Computed properties of RbYSn2O6 (I-42m)

This crystal was built from CsLaSn2O6 (I-42m; itself made from BaPbO3 by substitution) by replacing La by Y, then replacing Cs by Rb.

We optimised the atoms and lattice with plane-wave PBEsol in VASP, keeping the symmetry. For comparison we relaxed it with the machine-learned potential MACE-MPA-0.

Computing times, on virtual CPUs of a shared server
Method | k-points | One run
PBEsol (VASP) | 8×8×8 | 5 min on 1 CPU
MACE-MPA-0 | n/a | under 1 s on 1 CPU
One run is the wall time to compute the 10-atom cell from scratch, at fixed geometry with those k-points, plus any analysis of its bands, orbitals and charges, which differs between methods.

A machine-learned potential finds that this structure, once disturbed, distorts and gains at least 34 meV per atom.

data_RbYSn2O6
_symmetry_space_group_name_H-M 'I-42m'
_symmetry_Int_Tables_number 121
_cell_length_a 5.611
_cell_length_b 5.611
_cell_length_c 8.286
_cell_angle_alpha 90
_cell_angle_beta 90
_cell_angle_gamma 90
loop_
_atom_site_label
_atom_site_fract_x
_atom_site_fract_y
_atom_site_fract_z
O1 0.1822 0.1822 0.2869
O2 0 0.5 0
Sn1 0 0.5 0.25
Rb1 0 0 0
Y1 0 0 0.5

Y has 8 O at 2.28 to 2.81 Å.

Property | PBEsol | MACE-MPA-0
Band gap (eV) | 1.47 | n/a
Formation energy (eV/atom) | −2.132 | −2.135
Volume per atom (Å³) | 13.04 | 13.52
Harmonic-mean electron mass (m_e) | 0.306 | n/a
Harmonic-mean hole mass (m_e) | 1.20 | n/a

In PBEsol the gap is direct; the valence edge is mainly O p; the conduction edge is mainly Sn s and O s.

At 0 K, MACE-MPA-0 finds it unstable, with imaginary vibration at the zone centre (down to 167i cm⁻¹).